Relaxed structures: Sn7Si

In Sn7Si, a fraction x of the Si atoms was replaced by C. Every composition used one cell of 16 atoms with 2 of these sites, and the atoms and the lattice relaxed.

Sn14SiC (I-42m), relaxed in PBEsol (GPAW):
{"group": "I-42m", "cell": {"a": 6.252, "c": 25.116}, "sites": [["C", "2a", 0, 0, 0], ["Si", "2b", 0, 0, 0.5], ["Sn", "4e", 0, 0, 0.2413], ["Sn", "8h", 0, 0.5, 0.1151], ["Sn", "8i", 0.2203, 0.2203, 0.9526], ["Sn", "8i", 0.2306, 0.2306, 0.6825]]}

Sn7C (P-4m2), relaxed in r2SCAN (VASP):
{"group": "P-4m2", "cell": {"a": 4.348, "c": 12.647}, "sites": [["C", "1d", 0, 0, 0.5], ["Sn", "1a", 0, 0, 0], ["Sn", "2f", 0.5, 0.5, 0.2759], ["Sn", "2g", 0, 0.5, 0.1392], ["Sn", "2g", 0, 0.5, 0.5831]]}

Sn7C (P-4m2), relaxed in PBEsol (GPAW):
{"group": "P-4m2", "cell": {"a": 4.312, "c": 12.561}, "sites": [["C", "1d", 0, 0, 0.5], ["Sn", "1a", 0, 0, 0], ["Sn", "2f", 0.5, 0.5, 0.2773], ["Sn", "2g", 0, 0.5, 0.14], ["Sn", "2g", 0, 0.5, 0.5805]]}
